Relaxed structures: NaClF2

In NaClF2, every Na atom was replaced by K or Rb. Each began in the structure of NaClF2, and the atoms and the lattice relaxed within its symmetry.

NaClF2 (R-3m), unstable to distortion according to a learned potential, relaxed in PBEsol (VASP):
{"group": "R-3m", "cell": {"a": 5.123, "c": 8.267}, "sites": [["Cl", "3b", 0, 0, 0.5], ["F", "6c", 0, 0, 0.2756], ["Na", "3a", 0, 0, 0]]}

NaClF2 (R-3m), unstable to distortion according to a learned potential, relaxed in PBEsol+D3 (GPAW):
{"group": "R-3m", "cell": {"a": 5.035, "c": 8.285}, "sites": [["Cl", "3b", 0, 0, 0.5], ["F", "6c", 0, 0, 0.2762], ["Na", "3a", 0, 0, 0]]}

KClF2 (R-3m), unstable to distortion according to a learned potential, relaxed in PBEsol+D3 (GPAW):
{"group": "R-3m", "cell": {"a": 5.082, "c": 9.206}, "sites": [["Cl", "3b", 0, 0, 0.5], ["F", "6c", 0, 0, 0.2981], ["K", "3a", 0, 0, 0]]}

RbClF2 (R-3m), relaxed in PBEsol+D3 (GPAW):
{"group": "R-3m", "cell": {"a": 5.268, "c": 9.428}, "sites": [["Cl", "3b", 0, 0, 0.5], ["F", "6c", 0, 0, 0.3028], ["Rb", "3a", 0, 0, 0]]}
